Relaxed structures: Ca3GeO

One point defect at a time was put into Ca3GeO: O vacancy; Ca vacancy (11-fold site); H interstitial. The perfect cell has 30 atoms. Its lattice was held, and the atoms relaxed.

A neutral O vacancy in Ca3GeO (Imma), 30-atom cell, relaxed in r2SCAN:
{"group": "C2/m", "cell": {"a": 11.53, "b": 19.94, "c": 6.671, "beta": 125.35}, "sites": [["Ca", "4i", 0.2446, 0.5, 0.1934], ["Ca", "8j", 0.0235, 0.2506, 0.2731], ["Ca", "8j", 0.0249, 0.4165, 0.2759], ["Ca", "8j", 0.0267, 0.0853, 0.2724], ["Ca", "8j", 0.2493, 0.3324, 0.7967], ["Ge", "4i", 0.2493, 0.5, 0.7458], ["Ge", "8j", 0.2497, 0.333, 0.2511], ["O", "2b", 0, 0.5, 0], ["O", "4g", 0, 0.1676, 0], ["O", "4h", 0, 0.3334, 0.5]]}

A neutral O vacancy in Ca3GeO (Imma), 30-atom cell, relaxed in PBEsol:
{"group": "C2/m", "cell": {"a": 11.443, "b": 19.801, "c": 6.625, "beta": 125.38}, "sites": [["Ca", "4i", 0.2448, 0.5, 0.1941], ["Ca", "8j", 0.0232, 0.2506, 0.2728], ["Ca", "8j", 0.0245, 0.4165, 0.2755], ["Ca", "8j", 0.0264, 0.0852, 0.2722], ["Ca", "8j", 0.2493, 0.3324, 0.796], ["Ge", "4i", 0.2495, 0.5, 0.7461], ["Ge", "8j", 0.2498, 0.333, 0.2511], ["O", "2b", 0, 0.5, 0], ["O", "4g", 0, 0.1675, 0], ["O", "4h", 0, 0.3333, 0.5]]}

A neutral Ca vacancy (11-fold site) in Ca3GeO (Imma), 30-atom cell, relaxed in r2SCAN:
{"group": "Imm2", "cell": {"a": 9.404, "b": 19.94, "c": 6.671}, "sites": [["Ca", "2b", 0, 0.5, 0.7481], ["Ca", "4d", 0, 0.1717, 0.7482], ["Ca", "4d", 0, 0.3423, 0.2488], ["Ca", "8e", 0.2278, 0.0804, 0.0065], ["Ca", "8e", 0.2282, 0.0803, 0.4906], ["Ca", "8e", 0.2498, 0.25, 0.9986], ["Ge", "2a", 0, 0, 0.7484], ["Ge", "2b", 0, 0.5, 0.2484], ["Ge", "4d", 0, 0.1751, 0.2486], ["Ge", "4d", 0, 0.3332, 0.7486], ["O", "4c", 0.2397, 0.5, 0.7485], ["O", "8e", 0.2458, 0.1651, 0.7486]]}

A neutral Ca vacancy (11-fold site) in Ca3GeO (Imma), 30-atom cell, relaxed in PBEsol:
{"group": "Imm2", "cell": {"a": 9.33, "b": 19.801, "c": 6.625}, "sites": [["Ca", "2a", 0, 0, 0.2524], ["Ca", "4d", 0, 0.1578, 0.7507], ["Ca", "4d", 0, 0.3283, 0.2523], ["Ca", "8e", 0.228, 0.4196, 0.9936], ["Ca", "8e", 0.2287, 0.4196, 0.5092], ["Ca", "8e", 0.2496, 0.25, 0.0014], ["Ge", "2a", 0, 0, 0.7517], ["Ge", "2b", 0, 0.5, 0.2517], ["Ge", "4d", 0, 0.1666, 0.2514], ["Ge", "4d", 0, 0.3246, 0.7513], ["O", "4c", 0.2401, 0, 0.2516], ["O", "8e", 0.2461, 0.3349, 0.2514]]}

A neutral H interstitial in Ca3GeO (Imma), 30-atom cell, spin-polarized, relaxed in r2SCAN:
{"group": "C2/m", "cell": {"a": 11.53, "b": 19.94, "c": 6.671, "beta": 125.35}, "sites": [["Ca", "4i", 0.2484, 0, 0.7801], ["Ca", "8j", 0.0164, 0.0841, 0.2673], ["Ca", "8j", 0.0177, 0.4175, 0.2699], ["Ca", "8j", 0.0189, 0.2507, 0.2684], ["Ca", "8j", 0.2493, 0.1677, 0.2132], ["Ge", "4i", 0.2334, 0, 0.2319], ["Ge", "8j", 0.2495, 0.3334, 0.2506], ["H", "2d", 0, 0.5, 0.5], ["O", "2b", 0, 0.5, 0], ["O", "2c", 0, 0, 0.5], ["O", "4g", 0, 0.1677, 0], ["O", "4h", 0, 0.3343, 0.5]]}

A neutral H interstitial in Ca3GeO (Imma), 30-atom cell, spin-polarized, relaxed in PBEsol:
{"group": "C2/m", "cell": {"a": 11.443, "b": 19.801, "c": 6.625, "beta": 125.38}, "sites": [["Ca", "4i", 0.2488, 0, 0.7796], ["Ca", "8j", 0.0162, 0.084, 0.267], ["Ca", "8j", 0.0169, 0.4173, 0.2686], ["Ca", "8j", 0.0184, 0.2505, 0.268], ["Ca", "8j", 0.2495, 0.1676, 0.2143], ["Ge", "4i", 0.2363, 0, 0.2346], ["Ge", "8j", 0.2494, 0.3334, 0.2504], ["H", "2d", 0, 0.5, 0.5], ["O", "2b", 0, 0.5, 0], ["O", "2c", 0, 0, 0.5], ["O", "4g", 0, 0.1674, 0], ["O", "4h", 0, 0.3341, 0.5]]}
